Relaxed structures: Ti2MoAu

In Ti2MoAu, every Ti atom was replaced by Zr, Nb or Ta. Each began in the structure of Ti2MoAu, and the atoms and the lattice relaxed within its symmetry.

Ti2MoAu (Fm-3m), relaxed in BEEF-vdW (VASP):
{"group": "Fm-3m", "cell": {"a": 6.398}, "sites": [["Au", "4b", 0, 0, 0.5], ["Mo", "4a", 0, 0, 0], ["Ti", "8c", 0.25, 0.25, 0.25]]}

Ti2MoAu (Fm-3m), relaxed in LDA (our DFT code):
{"group": "Fm-3m", "cell": {"a": 6.246}, "sites": [["Au", "4b", 0, 0, 0.5], ["Mo", "4a", 0, 0, 0], ["Ti", "8c", 0.25, 0.25, 0.25]]}

Ti2MoAu (Fm-3m), relaxed in r2SCAN+SOC (our DFT code):
{"group": "Fm-3m", "cell": {"a": 6.342}, "sites": [["Au", "4b", 0, 0, 0.5], ["Mo", "4a", 0, 0, 0], ["Ti", "8c", 0.25, 0.25, 0.25]]}

Ti2MoAu (Fm-3m), relaxed in sX-LDA (VASP):
{"group": "Fm-3m", "cell": {"a": 6.287}, "sites": [["Au", "4b", 0, 0, 0.5], ["Mo", "4a", 0, 0, 0], ["Ti", "8c", 0.25, 0.25, 0.25]]}

Zr2MoAu (Fm-3m), relaxed in BEEF-vdW (VASP):
{"group": "Fm-3m", "cell": {"a": 6.777}, "sites": [["Au", "4b", 0, 0, 0.5], ["Mo", "4a", 0, 0, 0], ["Zr", "8c", 0.25, 0.25, 0.25]]}

Zr2MoAu (Fm-3m), relaxed in LDA (our DFT code):
{"group": "Fm-3m", "cell": {"a": 6.617}, "sites": [["Au", "4b", 0, 0, 0.5], ["Mo", "4a", 0, 0, 0], ["Zr", "8c", 0.25, 0.25, 0.25]]}

Zr2MoAu (Fm-3m), relaxed in r2SCAN+SOC (our DFT code):
{"group": "Fm-3m", "cell": {"a": 6.725}, "sites": [["Au", "4b", 0, 0, 0.5], ["Mo", "4a", 0, 0, 0], ["Zr", "8c", 0.25, 0.25, 0.25]]}

Nb2MoAu (Fm-3m), unstable to distortion according to a learned potential, relaxed in BEEF-vdW (VASP):
{"group": "Fm-3m", "cell": {"a": 6.558}, "sites": [["Au", "4b", 0, 0, 0.5], ["Mo", "4a", 0, 0, 0], ["Nb", "8c", 0.25, 0.25, 0.25]]}

Nb2MoAu (Fm-3m), unstable to distortion according to a learned potential, relaxed in LDA (our DFT code):
{"group": "Fm-3m", "cell": {"a": 6.424}, "sites": [["Au", "4b", 0, 0, 0.5], ["Mo", "4a", 0, 0, 0], ["Nb", "8c", 0.25, 0.25, 0.25]]}

Nb2MoAu (Fm-3m), unstable to distortion according to a learned potential, relaxed in r2SCAN+SOC (our DFT code):
{"group": "Fm-3m", "cell": {"a": 6.511}, "sites": [["Au", "4b", 0, 0, 0.5], ["Mo", "4a", 0, 0, 0], ["Nb", "8c", 0.25, 0.25, 0.25]]}

Ta2MoAu (Fm-3m), unstable to distortion according to a learned potential, relaxed in r2SCAN (our DFT code):
{"group": "Fm-3m", "cell": {"a": 6.502}, "sites": [["Au", "4b", 0, 0, 0.5], ["Mo", "4a", 0, 0, 0], ["Ta", "8c", 0.25, 0.25, 0.25]]}

Ta2MoAu (Fm-3m), unstable to distortion according to a learned potential, relaxed in PBEsol (GPAW):
{"group": "Fm-3m", "cell": {"a": 6.472}, "sites": [["Au", "4b", 0, 0, 0.5], ["Mo", "4a", 0, 0, 0], ["Ta", "8c", 0.25, 0.25, 0.25]]}

Ta2MoAu (Fm-3m), unstable to distortion according to a learned potential, relaxed in BEEF-vdW (VASP):
{"group": "Fm-3m", "cell": {"a": 6.552}, "sites": [["Au", "4b", 0, 0, 0.5], ["Mo", "4a", 0, 0, 0], ["Ta", "8c", 0.25, 0.25, 0.25]]}

Ta2MoAu (Fm-3m), unstable to distortion according to a learned potential, relaxed in LDA (our DFT code):
{"group": "Fm-3m", "cell": {"a": 6.416}, "sites": [["Au", "4b", 0, 0, 0.5], ["Mo", "4a", 0, 0, 0], ["Ta", "8c", 0.25, 0.25, 0.25]]}

Ta2MoAu (Fm-3m), unstable to distortion according to a learned potential, relaxed in r2SCAN+SOC (our DFT code):
{"group": "Fm-3m", "cell": {"a": 6.496}, "sites": [["Au", "4b", 0, 0, 0.5], ["Mo", "4a", 0, 0, 0], ["Ta", "8c", 0.25, 0.25, 0.25]]}

Ta2MoAu (Fm-3m), unstable to distortion according to a learned potential, relaxed in HSE06 (our DFT code):
{"group": "Fm-3m", "cell": {"a": 6.495}, "sites": [["Au", "4b", 0, 0, 0.5], ["Mo", "4a", 0, 0, 0], ["Ta", "8c", 0.25, 0.25, 0.25]]}

Ta2MoAu (Fm-3m), unstable to distortion according to a learned potential, relaxed in sX-LDA (VASP):
{"group": "Fm-3m", "cell": {"a": 6.433}, "sites": [["Au", "4b", 0, 0, 0.5], ["Mo", "4a", 0, 0, 0], ["Ta", "8c", 0.25, 0.25, 0.25]]}

Zr2MoAu (Fm-3m), held on the lattice of Ti2MoAu, relaxed in BEEF-vdW (VASP):
{"group": "Fm-3m", "cell": {"a": 6.398}, "sites": [["Au", "4b", 0, 0, 0.5], ["Mo", "4a", 0, 0, 0], ["Zr", "8c", 0.25, 0.25, 0.25]]}

Zr2MoAu (Fm-3m), held on the lattice of Ti2MoAu, relaxed in LDA (our DFT code):
{"group": "Fm-3m", "cell": {"a": 6.246}, "sites": [["Au", "4b", 0, 0, 0.5], ["Mo", "4a", 0, 0, 0], ["Zr", "8c", 0.25, 0.25, 0.25]]}

Zr2MoAu (Fm-3m), held on the lattice of Ti2MoAu, relaxed in r2SCAN+SOC (our DFT code):
{"group": "Fm-3m", "cell": {"a": 6.342}, "sites": [["Au", "4b", 0, 0, 0.5], ["Mo", "4a", 0, 0, 0], ["Zr", "8c", 0.25, 0.25, 0.25]]}
